Ba3SrAsSbBr2 (Pm)

Ba3SrAsSbBr2 was modelled from Pb4AsSbBr2 (P2/m) by replacing Pb by Sr, then replacing 75% of the Sr by Ba in an ordered pattern.

Method
The geometry is from r2SCAN (our DFT code, 500 eV cutoff) under symmetry constraints. Values from the hybrid HSE06 (VASP) and PBEsol (our DFT code) follow a separate relaxation.

Computing times, on virtual CPUs of a shared Intel Xeon server
Method | k-points | One run
r2SCAN (our DFT code) | 4×6×4 | 3.9 min on 2 CPUs
PBEsol (our DFT code) | 4×6×4 | 4.1 min on 1 CPU
HSE06 (VASP) | 2×3×2 | not given
One run is the wall time to compute the 8-atom cell from scratch, at fixed geometry with those k-points, plus any analysis of its bands, orbitals and charges, which differs between methods. Semilocal runs correct the energies, forces and stresses of HSE06 (VASP) for a coarse k-mesh, and a single run's time leaves them out.

Spin-orbit coupling is left out of the properties listed below, though the crystal holds Sb. The formation energy's elemental references include the Br2 molecule. The HSE06 k-mesh is coarse, which can put its gap about 0.05 eV off.

Structure
The crystal is monoclinic (Pm). Its primitive cell in POSCAR format:
Ba3SrAsSbBr2
1.0
8.3975 0 0.0375
0 4.8513 0
-2.7743 0 7.7526
As Br Sb Sr Ba
1 2 1 1 3
Direct
0.4984 0.5 0.9967
0.0129 0.5 0.5064
0.4859 0 0.5043
0.9992 0 0.9902
0.2769 0 0.7927
0.734 0 0.221
0.2477 0.5 0.2259
0.7449 0.5 0.7628

Sr has 2 As at 3.18, 3 Br at 3.39 to 3.59 and 1 Sb at 3.26 Å.

Properties
Band gap (eV): r2SCAN gives 1.21, HSE06 gives 1.58, PBEsol gives 0.78
Formation energy (eV/atom): r2SCAN gives −1.862, HSE06 gives −1.752, PBEsol gives −1.605
Volume per atom (Å³): r2SCAN gives 39.54, HSE06 gives 39.69, PBEsol gives 37.60
Bulk modulus (GPa): PBEsol gives 25
Shear modulus (GPa): PBEsol gives 14
Debye temperature from elasticity (K): PBEsol gives 173

In r2SCAN the gap is direct; the valence edge is mainly Sb p; the conduction edge is mainly Ba d.

Stability
At 0 K, r2SCAN finds no imaginary vibration at the zone centre. Its r2SCAN energy of mixing from Sr4AsSbBr2 and Ba4AsSbBr2 in the P2/m structure is +8 meV/atom.